Crystal record: W2In2C (P63/mmc)

W2In2C was built from Mo2Ga2C (P63/mmc) by replacing Ga by In, then replacing Mo by W.

Structure relaxed by PBEsol in the program VASP. Also run on that structure: r2SCAN (VASP). Relaxed separately: the machine-learned potential PET-OMat-S.

Computing times, on virtual CPUs of a shared Intel Xeon server
Method | k-points | One run
PBEsol (VASP) | 12×12×2 | 2.6 min on 2 CPUs
r2SCAN (VASP) | 12×12×2 | 2.4 min on 4 CPUs
PET-OMat-S | n/a | under 1 s on 1 CPU
One run is the wall time to compute the 10-atom cell from scratch, at fixed geometry with those k-points, plus any analysis of its bands, orbitals and charges, which differs between methods.

The formation energy's elemental references include diamond-cubic C. The density of states is a broadened average over interpolated bands, and can be 20% or more from the value at the Fermi level itself.

data_W2In2C
_symmetry_space_group_name_H-M 'P63/mmc'
_symmetry_Int_Tables_number 194
_cell_length_a 3.131
_cell_length_b 3.131
_cell_length_c 19.264
_cell_angle_alpha 90
_cell_angle_beta 90
_cell_angle_gamma 120
loop_
_atom_site_label
_atom_site_fract_x
_atom_site_fract_y
_atom_site_fract_z
C1 0 0 0
In1 0.6667 0.3333 0.1776
W1 0.3333 0.6667 0.0582

Formation energy (eV/atom): PBEsol gives 0.126, PET-OMat-S gives 0.141
Volume per atom (Å³): PBEsol gives 16.35, PET-OMat-S gives 16.92
Density of states at E_F (states/eV per atom): PBEsol gives 0.53, r2SCAN gives 0.46

It has no band gap in PBEsol, and the states at the Fermi level are mainly W d.

At 0 K, PET-OMat-S finds it unstable against strain. In PBEsol it is unstable against its elements.